Y2Pt2Zn (Immm)

The starting structure is a calculated one from the Alexandria database (agm002247134).

r2SCAN: meta-GGA DFT (our DFT code), gave the structure
PBEsol: plane-wave DFT (our DFT code), relaxed for itself

Computing times, on virtual CPUs of a shared AMD EPYC server
Method | k-points | One run
r2SCAN (our DFT code) | 10×10×10 | 70 s on 1 CPU
PBEsol (our DFT code) | 10×10×10 | 58 s on 1 CPU
OFR2 (VASP) | 10×10×10 | not given
TPSS (VASP) | 10×10×10 | not given
HSE06 (our DFT code) | 8×8×8 | 62 s on 6 CPUs
HSE03 (our DFT code) | 8×8×8 | 52 s on 6 CPUs
One run is the wall time to compute the 5-atom cell from scratch, at fixed geometry with those k-points, plus any analysis of its bands, orbitals and charges, which differs between methods.

The plasma energy is the unscreened one, from the bands' slopes on the Fermi surface, which was sampled on a fine grid of its own, and not on the k-mesh. It is not the plasmon's energy, which is shifted by transitions between bands. Among metals that have been measured, Drude fits to optical data mostly come within 10% of such values for simple and noble metals. They are up to about 40% lower for transition metals and their compounds, and lower still for strongly correlated ones. The mean over directions is a root mean square. Spin-orbit coupling can matter with Pt: in tests on metals with 5d elements, it lowered the plasma energy by 5% typically and 17% at most. The resistivity is only the part that phonons cause in a perfect, ordered crystal, by the Boltzmann equation with harmonic phonons and no thermal expansion. In tests, half of 74 compounds measured 1.1 to 2 times r2SCAN's value, or 1.2 to 2.1 times PBEsol's, in part from their defects. A quarter measured more, carbides often several times as much, and a few about a third less than was computed. Spin-orbit coupling is left out, and can matter with Pt: in tests with Ta, W, Re, Ir and Pt, leaving it out put the resistivity 4 to 36% low. The mean over directions is the inverse of the mean conductivity, and is near a polycrystal's value.

The crystal is orthorhombic (Immm). Its primitive cell in POSCAR format:
Y2Pt2Zn
1.0
-2.1691 2.8432 4.159
2.1691 -2.8432 4.159
2.1691 2.8432 -4.159
Zn Y Pt
1 2 2
Direct
0 0.5 0.5
0.3014 0.3014 0
0.6986 0.6986 0
0.2607 0 0.2607
0.7393 0 0.7393

At 0 K, r2SCAN finds no imaginary vibration in a supercell of 320 atoms.

Property | Method and value
Formation energy (eV/atom) | r2SCAN gives −1.131, PBEsol gives −1.028
Volume per atom (Å³) | r2SCAN gives 20.52, PBEsol gives 20.01
Resistivity from phonons at 300 K (mean over directions), in μΩ cm | r2SCAN gives 27.2, PBEsol gives 25.3
Drude plasma energy (mean over directions), in eV | r2SCAN gives 4.25, PBEsol gives 4.17

It has no band gap in r2SCAN. It has none in HSE06 or HSE03 either.